Orthorhombic Y2AsSe from first principles

This crystal was built from La2AsSe (Pmmn) by replacing La by Y.

Method
VASP relaxed the cell in PBEsol, with PBE PAW potentials (As, Se, Y_sv), a 450 eV cutoff, Gaussian smearing of 0.1 eV. A copy was also relaxed with the machine-learned potential PET-OMAD-S.

Computing times, on virtual CPUs of a shared Intel Xeon server
Method | k-points | One run
PBEsol (VASP) | 8×6×4 | 3.2 min on 1 CPU
r2SCAN (VASP) | 8×6×4 | 64 s on 12 CPUs
OFR2 (VASP) | 8×6×4 | 3.2 min on 2 CPUs
HSE06 (VASP) | 8×6×4 | 17 min on 16 CPUs
PET-OMAD-S | n/a | under 1 s on 1 CPU
One run is the wall time to compute the 8-atom cell from scratch, at fixed geometry with those k-points, plus any analysis of its bands, orbitals and charges, which differs between methods. HSE06 (VASP) takes its exact exchange from every second k-point along each axis.

The thermal expansion is from quasi-harmonic theory to first order, for the perfect crystal. Against 74 measured crystals, r2SCAN's mean coefficient was typically 10% off, and one time in ten 30% or more. PBEsol's was no worse, at 9% and 21%. The phonons were computed in supercells, with k-meshes of their own and a smearing of 0.3 eV. The learned potential's expansion is only a rough guide: typically 10% off PBEsol's, and at times a third or more. A metal's electrons add a small part, which the learned potential leaves out. The heat capacity is that of harmonic phonons and any free electrons at the static lattice, with the work of expansion. Against 65 measured crystals, the heat capacity in r2SCAN or PBEsol was typically 1.5% off, and one time in ten 5% or more.

Properties
Property | PBEsol | PET-OMAD-S
Formation energy (eV/atom) | −1.782 | −1.784
Volume per atom (Å³) | 23.47 | 23.32
Mean linear thermal expansion coefficient at 300 K (10⁻⁶/K) | 10.5 | 11.5
Heat capacity at constant pressure at 300 K (J/(K·mol of atoms)) | 24.4 | 24.2

It has no band gap in PBEsol, and the states at the Fermi level are mainly Y d. It has none in HSE06 either.

Stability
At 0 K, PBEsol finds no imaginary vibration at the zone centre.

Structure
The crystal is orthorhombic (Pmmn). Its primitive cell in JSON:
{"lattice_angstrom": [[4.0535, 0.0, 0.0], [0.0, 5.7063, 0.0], [0.0, 0.0, 8.1164]], "species": ["As", "As", "Se", "Se", "Y", "Y", "Y", "Y"], "fractional": [[0.0, 0.5, 0.1264], [0.5, 0.0, 0.8736], [0.0, 0.5, 0.6224], [0.5, 0.0, 0.3776], [0.0, 0.0, 0.1174], [0.5, 0.5, 0.8826], [0.0, 0.0, 0.635], [0.5, 0.5, 0.365]]}